Relaxed structures: Fe3Ga

In Fe3Ga, one Ga atom in 8 was replaced by Ca, Sc or Zr. All runs used one cell of 32 atoms, in which the atoms and the lattice relaxed.

Ca substituting for Ga in Fe3Ga (Pm-3m), 1 in 8, spin-polarized, relaxed in PBEsol (our DFT code):
{"group": "Pm-3m", "cell": {"a": 7.264}, "sites": [["Ca", "1a", 0, 0, 0], ["Fe", "12i", 0, 0.2596, 0.2596], ["Fe", "12j", 0.2524, 0.2524, 0.5], ["Ga", "1b", 0.5, 0.5, 0.5], ["Ga", "3c", 0, 0.5, 0.5], ["Ga", "3d", 0, 0, 0.5]]}

Ca substituting for Ga in Fe3Ga (Pm-3m), 1 in 8, spin-polarized, relaxed in BEEF-vdW (VASP):
{"group": "Pm-3m", "cell": {"a": 7.401}, "sites": [["Ca", "1a", 0, 0, 0], ["Fe", "12i", 0, 0.2598, 0.2598], ["Fe", "12j", 0.2526, 0.2526, 0.5], ["Ga", "1b", 0.5, 0.5, 0.5], ["Ga", "3c", 0, 0.5, 0.5], ["Ga", "3d", 0, 0, 0.5]]}

Sc substituting for Ga in Fe3Ga (Pm-3m), 1 in 8, spin-polarized, relaxed in PBEsol (our DFT code):
{"group": "Pm-3m", "cell": {"a": 7.233}, "sites": [["Fe", "12i", 0, 0.2561, 0.2561], ["Fe", "12j", 0.2517, 0.2517, 0.5], ["Ga", "1b", 0.5, 0.5, 0.5], ["Ga", "3c", 0, 0.5, 0.5], ["Ga", "3d", 0, 0, 0.5], ["Sc", "1a", 0, 0, 0]]}

Sc substituting for Ga in Fe3Ga (Pm-3m), 1 in 8, spin-polarized, relaxed in BEEF-vdW (VASP):
{"group": "Pm-3m", "cell": {"a": 7.369}, "sites": [["Fe", "12i", 0, 0.2559, 0.2559], ["Fe", "12j", 0.2518, 0.2518, 0.5], ["Ga", "1b", 0.5, 0.5, 0.5], ["Ga", "3c", 0, 0.5, 0.5], ["Ga", "3d", 0, 0, 0.5], ["Sc", "1a", 0, 0, 0]]}

Zr substituting for Ga in Fe3Ga (Pm-3m), 1 in 8, spin-polarized, relaxed in PBEsol (our DFT code):
{"group": "Pm-3m", "cell": {"a": 7.241}, "sites": [["Fe", "12i", 0, 0.258, 0.258], ["Fe", "12j", 0.2519, 0.2519, 0.5], ["Ga", "1b", 0.5, 0.5, 0.5], ["Ga", "3c", 0, 0.5, 0.5], ["Ga", "3d", 0, 0, 0.5], ["Zr", "1a", 0, 0, 0]]}

Zr substituting for Ga in Fe3Ga (Pm-3m), 1 in 8, spin-polarized, relaxed in BEEF-vdW (VASP):
{"group": "Pm-3m", "cell": {"a": 7.375}, "sites": [["Fe", "12i", 0, 0.2579, 0.2579], ["Fe", "12j", 0.2521, 0.2521, 0.5], ["Ga", "1b", 0.5, 0.5, 0.5], ["Ga", "3c", 0, 0.5, 0.5], ["Ga", "3d", 0, 0, 0.5], ["Zr", "1a", 0, 0, 0]]}
